Relaxed structures: CoAgCu4

In CoAgCu4, every Co atom was replaced by Ni, Ru or Rh. Each began in the structure of CoAgCu4, and the atoms and the lattice relaxed within its symmetry.

NiAgCu4 (R-3m), unstable to distortion according to a learned potential, relaxed in vdW-DF-cx (SIESTA) (doubtful: it relaxed to a cell whose proportions differ from the given one's by over 8%):
{"group": "R-3m", "cell": {"a": 3.6, "c": 23.354}, "sites": [["Ag", "3a", 0, 0, 0], ["Cu", "6c", 0, 0, 0.1218], ["Cu", "6c", 0, 0, 0.3979], ["Ni", "3b", 0, 0, 0.5]]}
